Relaxed structures: Cd4SSeTe2

Biaxial strain was applied to Cd4SSeTe2 in the (001) plane. Positive strain is tensile. Indices refer to the conventional cell of the ordered crystal (Pm). On the hexagonal axes of the simpler crystal in which S and Se aren't told apart, (001) is of the type {10-10}. The atoms and the rest of the lattice relaxed, so that the only stress is the imposed one.

Cd4SSeTe2 (Pm), relaxed in RPBE (Quantum ESPRESSO):
{"group": "Pm", "cell": {"a": 7.431, "b": 4.54, "c": 7.864, "beta": 90.01}, "sites": [["Cd", "1a", 0.5196, 0, 0.1578], ["Cd", "1a", 0.9708, 0, 0.8329], ["Cd", "1b", 0.5181, 0.5, 0.6753], ["Cd", "1b", 0.9875, 0.5, 0.3339], ["S", "1a", 0.6208, 0, 0.8323], ["Se", "1b", 0.6229, 0.5, 0.3345], ["Te", "1a", 0.1295, 0, 0.163], ["Te", "1b", 0.1272, 0.5, 0.6704]]}

Cd4SSeTe2 (Pm), relaxed in optB88-vdW (CP2K):
{"group": "Pm", "cell": {"a": 7.371, "b": 4.492, "c": 7.782, "beta": 90.06}, "sites": [["Cd", "1a", 0.52, 0, 0.1565], ["Cd", "1a", 0.9695, 0, 0.8335], ["Cd", "1b", 0.5188, 0.5, 0.6746], ["Cd", "1b", 0.9872, 0.5, 0.3351], ["S", "1a", 0.6195, 0, 0.8311], ["Se", "1b", 0.6224, 0.5, 0.3342], ["Te", "1a", 0.1306, 0, 0.1634], ["Te", "1b", 0.1286, 0.5, 0.6717]]}

Cd4SSeTe2 (Pm), -2.4% biaxial strain in the (001) plane, relaxed in PBEsol (VASP):
{"group": "Pm", "cell": {"a": 7.035, "b": 4.295, "c": 7.824, "beta": 90.33}, "sites": [["Cd", "1a", 0.5249, 0, 0.8385], ["Cd", "1a", 0.9726, 0, 0.1697], ["Cd", "1b", 0.5225, 0.5, 0.3194], ["Cd", "1b", 0.9878, 0.5, 0.6689], ["S", "1a", 0.6163, 0, 0.159], ["Se", "1b", 0.6171, 0.5, 0.6556], ["Te", "1a", 0.1286, 0, 0.8478], ["Te", "1b", 0.1267, 0.5, 0.3411]]}

Cd4SSeTe2 (Pm), -2.4% biaxial strain in the (001) plane, relaxed in optB88-vdW (CP2K):
{"group": "Pm", "cell": {"a": 7.194, "b": 4.384, "c": 7.995, "beta": 90.3}, "sites": [["Cd", "1a", 0.5245, 0, 0.8383], ["Cd", "1a", 0.9723, 0, 0.17], ["Cd", "1b", 0.5215, 0.5, 0.319], ["Cd", "1b", 0.9882, 0.5, 0.6692], ["S", "1a", 0.6166, 0, 0.1588], ["Se", "1b", 0.6179, 0.5, 0.6554], ["Te", "1a", 0.129, 0, 0.8482], ["Te", "1b", 0.1266, 0.5, 0.3411]]}

Cd4SSeTe2 (Pm), -1.2% biaxial strain in the (001) plane, relaxed in PBEsol (VASP):
{"group": "Pm", "cell": {"a": 7.122, "b": 4.348, "c": 7.721, "beta": 90.14}, "sites": [["Cd", "1a", 0.5225, 0, 0.8411], ["Cd", "1a", 0.971, 0, 0.1679], ["Cd", "1b", 0.5209, 0.5, 0.3227], ["Cd", "1b", 0.9876, 0.5, 0.6666], ["S", "1a", 0.6178, 0, 0.1642], ["Se", "1b", 0.6197, 0.5, 0.661], ["Te", "1a", 0.1295, 0, 0.842], ["Te", "1b", 0.1276, 0.5, 0.3344]]}

Cd4SSeTe2 (Pm), -1.2% biaxial strain in the (001) plane, relaxed in optB88-vdW (CP2K):
{"group": "Pm", "cell": {"a": 7.283, "b": 4.437, "c": 7.889, "beta": 90.13}, "sites": [["Cd", "1a", 0.5224, 0, 0.8407], ["Cd", "1a", 0.9705, 0, 0.1682], ["Cd", "1b", 0.52, 0.5, 0.3222], ["Cd", "1b", 0.9881, 0.5, 0.6671], ["S", "1a", 0.6178, 0, 0.1638], ["Se", "1b", 0.6205, 0.5, 0.6605], ["Te", "1a", 0.1299, 0, 0.8427], ["Te", "1b", 0.1274, 0.5, 0.3348]]}

Cd4SSeTe2 (Pm), +1.2% biaxial strain in the (001) plane, relaxed in PBEsol (VASP):
{"group": "Pm", "cell": {"a": 7.295, "b": 4.454, "c": 7.519, "beta": 90.18}, "sites": [["Cd", "1a", 0.5188, 0, 0.1559], ["Cd", "1a", 0.9684, 0, 0.8333], ["Cd", "1b", 0.518, 0.5, 0.6737], ["Cd", "1b", 0.9861, 0.5, 0.335], ["S", "1a", 0.6208, 0, 0.8275], ["Se", "1b", 0.6238, 0.5, 0.3304], ["Te", "1a", 0.1315, 0, 0.1678], ["Te", "1b", 0.1293, 0.5, 0.6763]]}

Cd4SSeTe2 (Pm), +1.2% biaxial strain in the (001) plane, relaxed in optB88-vdW (CP2K):
{"group": "Pm", "cell": {"a": 7.46, "b": 4.545, "c": 7.679, "beta": 90.17}, "sites": [["Cd", "1a", 0.5185, 0, 0.1561], ["Cd", "1a", 0.9684, 0, 0.8331], ["Cd", "1b", 0.5173, 0.5, 0.674], ["Cd", "1b", 0.9863, 0.5, 0.3346], ["S", "1a", 0.621, 0, 0.8279], ["Se", "1b", 0.6241, 0.5, 0.3308], ["Te", "1a", 0.1316, 0, 0.1674], ["Te", "1b", 0.1292, 0.5, 0.676]]}

Cd4SSeTe2 (Pm), +2.4% biaxial strain in the (001) plane, relaxed in PBEsol (VASP):
{"group": "Pm", "cell": {"a": 7.381, "b": 4.507, "c": 7.423, "beta": 90.3}, "sites": [["Cd", "1a", 0.5173, 0, 0.1552], ["Cd", "1a", 0.9672, 0, 0.8333], ["Cd", "1b", 0.5166, 0.5, 0.6727], ["Cd", "1b", 0.9854, 0.5, 0.3351], ["S", "1a", 0.6222, 0, 0.8241], ["Se", "1b", 0.6255, 0.5, 0.3267], ["Te", "1a", 0.1324, 0, 0.172], ["Te", "1b", 0.13, 0.5, 0.681]]}

Cd4SSeTe2 (Pm), +2.4% biaxial strain in the (001) plane, relaxed in RPBE (Quantum ESPRESSO):
{"group": "Pm", "cell": {"a": 7.61, "b": 4.649, "c": 7.691, "beta": 90.18}, "sites": [["Cd", "1a", 0.5169, 0, 0.1556], ["Cd", "1a", 0.9687, 0, 0.8336], ["Cd", "1b", 0.516, 0.5, 0.672], ["Cd", "1b", 0.9865, 0.5, 0.3349], ["S", "1a", 0.6232, 0, 0.8263], ["Se", "1b", 0.6261, 0.5, 0.3278], ["Te", "1a", 0.1308, 0, 0.1707], ["Te", "1b", 0.1283, 0.5, 0.679]]}

Cd4SSeTe2 (Pm), +2.4% biaxial strain in the (001) plane, relaxed in optB88-vdW (CP2K):
{"group": "Pm", "cell": {"a": 7.548, "b": 4.599, "c": 7.584, "beta": 90.27}, "sites": [["Cd", "1a", 0.5169, 0, 0.1556], ["Cd", "1a", 0.9676, 0, 0.833], ["Cd", "1b", 0.516, 0.5, 0.673], ["Cd", "1b", 0.9857, 0.5, 0.3347], ["S", "1a", 0.6224, 0, 0.8247], ["Se", "1b", 0.6258, 0.5, 0.3273], ["Te", "1a", 0.1323, 0, 0.1715], ["Te", "1b", 0.1299, 0.5, 0.6803]]}

Cd4SSeTe2 (Pm), +2.4% biaxial strain in the (001) plane, other dimensions held, relaxed in PBEsol (VASP):
{"group": "Pm", "cell": {"a": 7.381, "b": 4.507, "c": 7.619, "beta": 90.02}, "sites": [["Cd", "1a", 0.5186, 0, 0.1569], ["Cd", "1a", 0.9692, 0, 0.833], ["Cd", "1b", 0.5175, 0.5, 0.6744], ["Cd", "1b", 0.9865, 0.5, 0.3341], ["S", "1a", 0.6218, 0, 0.829], ["Se", "1b", 0.6244, 0.5, 0.3312], ["Te", "1a", 0.1305, 0, 0.1667], ["Te", "1b", 0.128, 0.5, 0.6747]]}

Cd4SSeTe2 (Pm), +2.4% biaxial strain in the (001) plane, other dimensions held, relaxed in optB88-vdW (CP2K):
{"group": "Pm", "cell": {"a": 7.548, "b": 4.599, "c": 7.782, "beta": 90.06}, "sites": [["Cd", "1a", 0.5179, 0, 0.1561], ["Cd", "1a", 0.9694, 0, 0.8334], ["Cd", "1b", 0.517, 0.5, 0.6738], ["Cd", "1b", 0.9869, 0.5, 0.3348], ["S", "1a", 0.622, 0, 0.8287], ["Se", "1b", 0.6248, 0.5, 0.3309], ["Te", "1a", 0.1305, 0, 0.1671], ["Te", "1b", 0.1282, 0.5, 0.6752]]}
